Relaxed structures: Ti2C

Biaxial strain was applied to Ti2C in the (001) plane. Positive strain is tensile. The atoms and the rest of the lattice relaxed, so that the only stress is the imposed one.

Ti2C (Fd-3m), -1.5% biaxial strain in the (001) plane, relaxed in r2SCAN (VASP):
{"group": "I4_1/amd", "origin": 2, "cell": {"a": 6.009, "c": 8.781}, "sites": [["C", "8d", 0, 0, 0.5], ["Ti", "16h", 0, 0.0079, 0.259]]}

Ti2C (Fd-3m), -1.5% biaxial strain in the (001) plane, relaxed in PBE (VASP):
{"group": "I4_1/amd", "origin": 2, "cell": {"a": 6.015, "c": 8.774}, "sites": [["C", "8d", 0, 0, 0.5], ["Ti", "16h", 0, 0.0081, 0.2589]]}

Ti2C (Fd-3m), +1.5% biaxial strain in the (001) plane, relaxed in r2SCAN (VASP):
{"group": "I4_1/amd", "origin": 2, "cell": {"a": 6.192, "c": 8.476}, "sites": [["C", "8d", 0, 0, 0.5], ["Ti", "16h", 0, 0.0164, 0.253]]}

Ti2C (Fd-3m), +1.5% biaxial strain in the (001) plane, relaxed in PBE (VASP):
{"group": "I4_1/amd", "origin": 2, "cell": {"a": 6.198, "c": 8.497}, "sites": [["C", "8d", 0, 0, 0.5], ["Ti", "16h", 0, 0.0164, 0.2532]]}

Ti2C (Fd-3m), +3% biaxial strain in the (001) plane, relaxed in r2SCAN (VASP):
{"group": "I4_1/amd", "origin": 2, "cell": {"a": 6.284, "c": 8.325}, "sites": [["C", "8d", 0, 0, 0.5], ["Ti", "16h", 0, 0.0204, 0.2496]]}

Ti2C (Fd-3m), +3% biaxial strain in the (001) plane, relaxed in PBE (VASP):
{"group": "I4_1/amd", "origin": 2, "cell": {"a": 6.29, "c": 8.358}, "sites": [["C", "8d", 0, 0, 0.5], ["Ti", "16h", 0, 0.0204, 0.2501]]}

Ti2C (Fd-3m), +3% biaxial strain in the (001) plane, other dimensions held, relaxed in r2SCAN (VASP):
{"group": "I4_1/amd", "origin": 2, "cell": {"a": 6.284, "c": 8.628}, "sites": [["C", "8d", 0, 0, 0.5], ["Ti", "16h", 0, 0.019, 0.2551]]}

Ti2C (Fd-3m), +3% biaxial strain in the (001) plane, other dimensions held, relaxed in PBE (VASP):
{"group": "I4_1/amd", "origin": 2, "cell": {"a": 6.29, "c": 8.636}, "sites": [["C", "8d", 0, 0, 0.5], ["Ti", "16h", 0, 0.0191, 0.2551]]}
